Relaxed structures: CaFe2Ni3

One point defect at a time was put into CaFe2Ni3: Fe vacancy; Ni vacancy; Ca interstitial. The perfect cell has 36 atoms. Its lattice was held, and the atoms relaxed.

CaFe2Ni3 (P6/mmm), spin-polarized, relaxed in r2SCAN+rVV10:
{"group": "P6/mmm", "cell": {"a": 5.053, "c": 3.807}, "sites": [["Ca", "1a", 0, 0, 0], ["Fe", "2c", "1/3", "2/3", 0], ["Ni", "3g", 0, 0.5, 0.5]]}

A neutral Fe vacancy in CaFe2Ni3 (P6/mmm), 36-atom cell, spin-polarized, relaxed in r2SCAN:
{"group": "R32", "cell": {"a": 8.791, "c": 22.893}, "sites": [["Ca", "9d", 0, 0.6921, 0], ["Ca", "9e", 0, 0.6674, 0.5], ["Fe", "3b", 0, 0, 0.5], ["Fe", "6c", 0, 0, 0.1649], ["Fe", "6c", 0, 0, 0.3333], ["Fe", "9d", 0, 0.3567, 0], ["Fe", "9e", 0, 0.3351, 0.5], ["Ni", "18f", 0.0003, 0.1675, 0.9178], ["Ni", "18f", 0.0014, 0.166, 0.2494], ["Ni", "18f", 0.0015, 0.1669, 0.4169]]}

A neutral Fe vacancy in CaFe2Ni3 (P6/mmm), 36-atom cell, spin-polarized, relaxed in PBEsol:
{"group": "R32", "cell": {"a": 8.627, "c": 22.976}, "sites": [["Ca", "9d", 0, 0.6672, 0], ["Ca", "9e", 0, 0.6906, 0.5], ["Fe", "3a", 0, 0, 0], ["Fe", "6c", 0, 0, 0.1667], ["Fe", "6c", 0, 0, 0.3352], ["Fe", "9d", 0, 0.3352, 0], ["Fe", "9e", 0, 0.3555, 0.5], ["Ni", "18f", 0.0003, 0.1682, 0.418], ["Ni", "18f", 0.0014, 0.1668, 0.9169], ["Ni", "18f", 0.0016, 0.166, 0.7494]]}

A neutral Fe vacancy in CaFe2Ni3 (P6/mmm), 36-atom cell, spin-polarized, relaxed in r2SCAN+rVV10:
{"group": "R32", "cell": {"a": 8.751, "c": 22.842}, "sites": [["Ca", "9d", 0, 0.6917, 0], ["Ca", "9e", 0, 0.6674, 0.5], ["Fe", "3b", 0, 0, 0.5], ["Fe", "6c", 0, 0, 0.1648], ["Fe", "6c", 0, 0, 0.3333], ["Fe", "9d", 0, 0.3564, 0], ["Fe", "9e", 0, 0.3352, 0.5], ["Ni", "18f", 0.0003, 0.1673, 0.9181], ["Ni", "18f", 0.0014, 0.166, 0.2494], ["Ni", "18f", 0.0015, 0.1669, 0.4169]]}

A neutral Ni vacancy in CaFe2Ni3 (P6/mmm), 36-atom cell, spin-polarized, relaxed in r2SCAN:
{"group": "C2/m", "cell": {"a": 15.227, "b": 8.791, "c": 9.165, "beta": 123.63}, "sites": [["Ca", "4i", 0.0821, 0, 0.2489], ["Ca", "4i", 0.0839, 0.5, 0.753], ["Ca", "4i", 0.2488, 0, 0.7484], ["Fe", "8j", 0.0822, 0.1741, 0.7459], ["Fe", "8j", 0.0841, 0.3337, 0.2497], ["Fe", "8j", 0.2489, 0.1644, 0.2482], ["Ni", "2b", 0, 0.5, 0], ["Ni", "4e", 0.25, 0.25, 0], ["Ni", "4f", 0.25, 0.25, 0.5], ["Ni", "4i", 0.1634, 0, 0.9907], ["Ni", "4i", 0.1691, 0.5, 0.5004], ["Ni", "8j", 0.0829, 0.2496, 0.9982], ["Ni", "8j", 0.0832, 0.2571, 0.5003]]}

A neutral Ni vacancy in CaFe2Ni3 (P6/mmm), 36-atom cell, spin-polarized, relaxed in PBEsol:
{"group": "C2/m", "cell": {"a": 14.943, "b": 8.627, "c": 9.136, "beta": 123.04}, "sites": [["Ca", "4i", 0.0828, 0.5, 0.7503], ["Ca", "4i", 0.0838, 0, 0.2523], ["Ca", "4i", 0.2495, 0.5, 0.2494], ["Fe", "8j", 0.0817, 0.3312, 0.2438], ["Fe", "8j", 0.0839, 0.1668, 0.7494], ["Fe", "8j", 0.2493, 0.3344, 0.749], ["Ni", "2c", 0, 0, 0.5], ["Ni", "4e", 0.25, 0.25, 0], ["Ni", "4f", 0.25, 0.25, 0.5], ["Ni", "4i", 0.165, 0.5, 0.4945], ["Ni", "4i", 0.1685, 0, 0.0002], ["Ni", "8j", 0.0828, 0.2515, 0.4979], ["Ni", "8j", 0.0829, 0.2442, 0.9999]]}

A neutral Ni vacancy in CaFe2Ni3 (P6/mmm), 36-atom cell, spin-polarized, relaxed in r2SCAN+rVV10:
{"group": "C2/m", "cell": {"a": 15.158, "b": 8.751, "c": 9.138, "beta": 123.57}, "sites": [["Ca", "4i", 0.0823, 0.5, 0.7491], ["Ca", "4i", 0.0839, 0, 0.253], ["Ca", "4i", 0.2489, 0.5, 0.2484], ["Fe", "8j", 0.0821, 0.3267, 0.2456], ["Fe", "8j", 0.0841, 0.1664, 0.7496], ["Fe", "8j", 0.2489, 0.3354, 0.7483], ["Ni", "2c", 0, 0, 0.5], ["Ni", "4e", 0.25, 0.25, 0], ["Ni", "4f", 0.25, 0.25, 0.5], ["Ni", "4i", 0.1636, 0.5, 0.4912], ["Ni", "4i", 0.1689, 0, 0.0004], ["Ni", "8j", 0.0829, 0.2505, 0.4981], ["Ni", "8j", 0.0832, 0.2435, 0.0003]]}

A neutral Ca interstitial in CaFe2Ni3 (P6/mmm), 36-atom cell, spin-polarized, relaxed in r2SCAN:
{"group": "R-3m", "cell": {"a": 8.791, "c": 22.893}, "sites": [["Ca", "3b", 0, 0, 0.5], ["Ca", "6c", 0, 0, 0.0637], ["Ca", "6c", 0, 0, 0.1934], ["Ca", "6c", 0, 0, 0.3401], ["Fe", "18f", 0, 0.3262, 0], ["Fe", "18g", 0, 0.3355, 0.5], ["Ni", "18h", 0.0031, 0.5015, 0.0821], ["Ni", "18h", 0.0092, 0.5046, 0.4165], ["Ni", "18h", 0.0129, 0.5064, 0.2487]]}

A neutral Ca interstitial in CaFe2Ni3 (P6/mmm), 36-atom cell, spin-polarized, relaxed in PBEsol:
{"group": "R-3m", "cell": {"a": 8.627, "c": 22.976}, "sites": [["Ca", "3b", 0, 0, 0.5], ["Ca", "6c", 0, 0, 0.0625], ["Ca", "6c", 0, 0, 0.1904], ["Ca", "6c", 0, 0, 0.3381], ["Fe", "18f", 0, 0.3201, 0], ["Fe", "18g", 0, 0.3341, 0.5], ["Ni", "18h", 0.0024, 0.5012, 0.0812], ["Ni", "18h", 0.0115, 0.5057, 0.4172], ["Ni", "18h", 0.0152, 0.5076, 0.2483]]}

A neutral Ca interstitial in CaFe2Ni3 (P6/mmm), 36-atom cell, spin-polarized, relaxed in r2SCAN+rVV10:
{"group": "R-3m", "cell": {"a": 8.751, "c": 22.842}, "sites": [["Ca", "3b", 0, 0, 0.5], ["Ca", "6c", 0, 0, 0.0634], ["Ca", "6c", 0, 0, 0.1928], ["Ca", "6c", 0, 0, 0.3398], ["Fe", "18f", 0, 0.3262, 0], ["Fe", "18g", 0, 0.3354, 0.5], ["Ni", "18h", 0.0031, 0.5015, 0.0821], ["Ni", "18h", 0.0093, 0.5047, 0.4165], ["Ni", "18h", 0.013, 0.5065, 0.2487]]}
